Computed properties of CsMgAlP2 (C2/m)

CsMgAlP2 was modelled from CsCdInP2 (C2/m) by replacing In by Al, then replacing Cd by Mg.

r2SCAN: meta-GGA DFT (VASP), gave the structure
HSE06: hybrid DFT (VASP), relaxed for itself
PBEsol: plane-wave DFT (VASP), relaxed for itself
PET-MAD-S 1.6: machine-learned potential, relaxed for itself

Computing times, on virtual CPUs of a shared Intel Xeon server
Method | k-points | One run
r2SCAN (VASP) | 7×7×3 | not given
r2SCAN (GPAW) | 7×7×3 | 8.7 min on 8 CPUs
PBEsol (VASP) | 7×7×3 | not given
HLE17 (VASP) | 7×7×3 | not given
HSE06 (VASP) | 4×4×2 | not given
HSEsol (VASP) | 4×4×2 | not given
PET-MAD-S 1.6 | n/a | under 1 s on 1 CPU
One run is the wall time to compute the 10-atom cell from scratch, at fixed geometry with those k-points, plus any analysis of its bands, orbitals and charges, which differs between methods. Semilocal runs correct the energies, forces and stresses of HSE06 (VASP) for a coarse k-mesh, and a single run's time leaves them out.

The formation energy's elemental references include orthorhombic P. The HSE06 k-mesh is coarse, which can put its gap about 0.1 eV off.

The crystal is monoclinic, C2/m (No. 12), with a = 13.424 Å, b = 4.112 Å, c = 10.110 Å, β = 98.8°. Its sites are P 4i (0.1081, 0, 0.7755), 4i (0.3782, 0, 0.5596); Mg 4i (0.1857, 0, 0.5654); Al 4i (0.4487, 0, 0.3427); Cs 4i (0.1502, 0, 0.1432).

At 0 K, PBEsol finds it unstable against strain.

Property | r2SCAN | HSE06 | PBEsol | PET-MAD-S 1.6
Band gap (eV) | 1.95 | 2.32 | 1.52 | n/a
Formation energy (eV/atom) | −0.755 | −0.692 | −0.604 | −0.756
Volume per atom (Å³) | 27.57 | 27.54 | 27.01 | 27.50
Harmonic-mean electron mass (m_e) | 0.461 | n/a | n/a | n/a
Highest TO phonon at Γ (cm⁻¹) | n/a | n/a | 420 | 425

In r2SCAN the gap is indirect; the valence edge is mainly P p.